Relaxed structures: NiZnAs

In NiZnAs, every Zn atom was replaced by Cu or Ga. Each began in the structure of NiZnAs, and the atoms and the lattice relaxed within its symmetry.

NiZnAs (F-43m), relaxed in LDA (Quantum ESPRESSO):
{"group": "F-43m", "cell": {"a": 5.545}, "sites": [["As", "4d", 0.25, 0.25, 0.75], ["Ni", "4a", 0, 0, 0], ["Zn", "4c", 0.25, 0.25, 0.25]]}

NiZnAs (F-43m), relaxed in OFR2 (VASP):
{"group": "F-43m", "cell": {"a": 5.605}, "sites": [["As", "4d", 0.25, 0.25, 0.75], ["Ni", "4a", 0, 0, 0], ["Zn", "4c", 0.25, 0.25, 0.25]]}

NiCuAs (F-43m), relaxed in PBEsol (our DFT code):
{"group": "F-43m", "cell": {"a": 5.486}, "sites": [["As", "4d", 0.25, 0.25, 0.75], ["Cu", "4c", 0.25, 0.25, 0.25], ["Ni", "4a", 0, 0, 0]]}

NiCuAs (F-43m), relaxed in LDA (Quantum ESPRESSO):
{"group": "F-43m", "cell": {"a": 5.436}, "sites": [["As", "4d", 0.25, 0.25, 0.75], ["Cu", "4c", 0.25, 0.25, 0.25], ["Ni", "4a", 0, 0, 0]]}

NiCuAs (F-43m), relaxed in r2SCAN+rVV10 (our DFT code):
{"group": "F-43m", "cell": {"a": 5.489}, "sites": [["As", "4d", 0.25, 0.25, 0.75], ["Cu", "4c", 0.25, 0.25, 0.25], ["Ni", "4a", 0, 0, 0]]}

NiGaAs (F-43m), relaxed in r2SCAN (our DFT code):
{"group": "F-43m", "cell": {"a": 5.682}, "sites": [["As", "4d", 0.25, 0.25, 0.75], ["Ga", "4c", 0.25, 0.25, 0.25], ["Ni", "4a", 0, 0, 0]]}

NiGaAs (F-43m), relaxed in PBEsol (our DFT code):
{"group": "F-43m", "cell": {"a": 5.665}, "sites": [["As", "4d", 0.25, 0.25, 0.75], ["Ga", "4c", 0.25, 0.25, 0.25], ["Ni", "4a", 0, 0, 0]]}

NiGaAs (F-43m), relaxed in OFR2 (VASP):
{"group": "F-43m", "cell": {"a": 5.663}, "sites": [["As", "4d", 0.25, 0.25, 0.75], ["Ga", "4c", 0.25, 0.25, 0.25], ["Ni", "4a", 0, 0, 0]]}

NiGaAs (F-43m), relaxed in r2SCAN+rVV10 (our DFT code):
{"group": "F-43m", "cell": {"a": 5.661}, "sites": [["As", "4d", 0.25, 0.25, 0.75], ["Ga", "4c", 0.25, 0.25, 0.25], ["Ni", "4a", 0, 0, 0]]}
